Relaxed structures: FeIn2O4

In FeIn2O4, one Fe atom in 4 was replaced by Cu or Sb. All runs used one cell of 28 atoms, in which the atoms and the lattice relaxed.

FeIn2O4 (I41/amd), spin-polarized, relaxed in PBEsol:
{"group": "I4_1/amd", "origin": 2, "cell": {"a": 6.33, "c": 8.955}, "sites": [["Fe", "4b", 0, 0.25, 0.375], ["In", "8c", 0, 0, 0], ["O", "16h", 0, 0.0069, 0.7535]]}

Cu substituting for Fe in FeIn2O4 (I41/amd), 1 in 4, spin-polarized, relaxed in PBEsol:
{"group": "P-4m2", "cell": {"a": 6.319, "c": 8.949}, "sites": [["Cu", "1d", 0, 0, 0.5], ["Fe", "1b", 0.5, 0.5, 0], ["Fe", "2g", 0, 0.5, 0.7474], ["In", "4j", 0, 0.2503, 0.1254], ["In", "4k", 0.2479, 0.5, 0.3746], ["O", "4j", 0, 0.2436, 0.8803], ["O", "4j", 0, 0.2655, 0.3641], ["O", "4k", 0.2462, 0.5, 0.125], ["O", "4k", 0.2597, 0.5, 0.6215]]}

Sb substituting for Fe in FeIn2O4 (I41/amd), 1 in 4, spin-polarized, relaxed in PBEsol:
{"group": "P-4m2", "cell": {"a": 6.412, "c": 9.059}, "sites": [["Fe", "1b", 0.5, 0.5, 0], ["Fe", "2g", 0, 0.5, 0.7492], ["In", "4j", 0, 0.2534, 0.1169], ["In", "4k", 0.2586, 0.5, 0.3692], ["O", "4j", 0, 0.2402, 0.8739], ["O", "4j", 0, 0.277, 0.3594], ["O", "4k", 0.2423, 0.5, 0.1265], ["O", "4k", 0.2544, 0.5, 0.6174], ["Sb", "1d", 0, 0, 0.5]]}
